Tetragonal Te2MoO9 from first principles

Te2MoO9 was modelled from W2MoO9 (P4/mmm; itself made from WO3 by substitution) by replacing W by Te.

How was it computed?
VASP relaxed the cell in LDA, with PBE PAW potentials (O, Mo_sv, Te), a 520 eV cutoff, Gaussian smearing of 0.1 eV. A copy was also relaxed with the machine-learned potential CHGNet 0.3.0.

Computing times, on virtual CPUs of a shared server
Method | k-points | One run
LDA (VASP) | 8×8×3 | 2.7 min on 2 CPUs
CHGNet 0.3.0 | n/a | under 1 s on 1 CPU
One run is the wall time to compute the 12-atom cell from scratch, at fixed geometry with those k-points, plus any analysis of its bands, orbitals and charges, which differs between methods.

A machine-learned potential finds that this structure, once disturbed, distorts and gains at least 79 meV per atom.

Where are the atoms?
The crystal is tetragonal (P4/mmm). Its primitive cell in POSCAR format:
Te2MoO9
1.0
3.774 0 0
0 3.774 0
0 0 11.3161
O Mo Te
9 1 2
Direct
0 0 0.835
0 0.5 0.67
0.5 0 0.67
0 0 0.165
0 0.5 0
0.5 0 0
0 0 0.5
0 0.5 0.33
0.5 0 0.33
0 0 0
0 0 0.6669
0 0 0.3331

What is known of its stability?
At 0 K, CHGNet 0.3.0 finds it unstable, with imaginary vibration at the zone centre (down to 142i cm⁻¹).

What does the calculation predict?
Method | Formation energy (eV/atom) | Volume per atom (Å³) | Bulk modulus (GPa)
LDA | −1.451 | 13.43 | n/a
CHGNet 0.3.0 | n/a | 14.19 | 169

It has no band gap in LDA, and the states at the Fermi level are mainly O p. In Quantum ESPRESSO, LDA gives a formation energy of −1.305 eV/atom.